Crystal record: Zn2Cd5Te7 (Imm2)

Zn2Cd5Te7 was derived from Mg2Cd5Te7 (Imm2; itself made from CdTe by substitution) by replacing Mg by Zn.

Structure relaxed by PBEsol in our DFT code. Also run on that structure: the hybrid HSE06 (VASP) and OFR2 (VASP). Relaxed separately: r2SCAN (our DFT code).

Computing times, on virtual CPUs of a shared AMD EPYC server
Method | k-points | One run
PBEsol (our DFT code) | 5×5×5 | 92 s on 2 CPUs
r2SCAN (our DFT code) | 5×5×5 | 71 s on 2 CPUs
OFR2 (VASP) | 5×5×5 | not given
HSE06 (VASP) | 3×3×3 | not given
One run is the wall time to compute the 14-atom cell from scratch, at fixed geometry with those k-points, plus any analysis of its bands, orbitals and charges, which differs between methods.

Spin-orbit coupling is left out of the properties listed below, though the crystal holds Te. OFR2 is an orbital-free form of r2SCAN, made for metals, which takes the density's Laplacian in place of the kinetic energy density. OFR2 typically makes a semiconductor's gap 1.0 eV too narrow.

The crystal is orthorhombic (Imm2). Its primitive cell in POSCAR format:
Zn2Cd5Te7
1.0
-4.4969 0 0
0 0 -6.3726
2.2485 -15.7564 -3.1863
Zn Cd Te
2 5 7
Direct
0.8569 0.1425 0.7139
0.1431 0.8564 0.2861
0.2862 0.7121 0.5724
0.4253 0.5745 0.8506
0 0.0009 0
0.5747 0.4251 0.1494
0.7138 0.2845 0.4276
0.5 0.2614 0
0.0749 0.6867 0.1498
0.644 0.08 0.288
0.2112 0.5496 0.4223
0.7888 0.9719 0.5777
0.356 0.368 0.712
0.9251 0.8365 0.8502

Zn has 4 Te at 2.63 to 2.67 Å; Cd has 4 Te at 2.79 to 2.81 Å.

At 0 K, PBEsol finds no imaginary vibration at the zone centre.

Band gap (eV): PBEsol gives 0.74, HSE06 gives 1.76, r2SCAN gives 1.26, OFR2 gives 1.05
Formation energy (eV/atom): PBEsol gives −0.381, r2SCAN gives −0.559
Volume per atom (Å³): PBEsol gives 32.25, r2SCAN gives 33.21
Bulk modulus (GPa): PBEsol gives 43, r2SCAN gives 43
Harmonic-mean electron mass (m_e): PBEsol gives 0.062, r2SCAN gives 0.096, OFR2 gives 0.086
Harmonic-mean hole mass (m_e): PBEsol gives 0.16, r2SCAN gives 0.24, OFR2 gives 0.22

In PBEsol the gap is direct; the valence edge is mainly Te p; the conduction edge is mainly Cd s and Te s.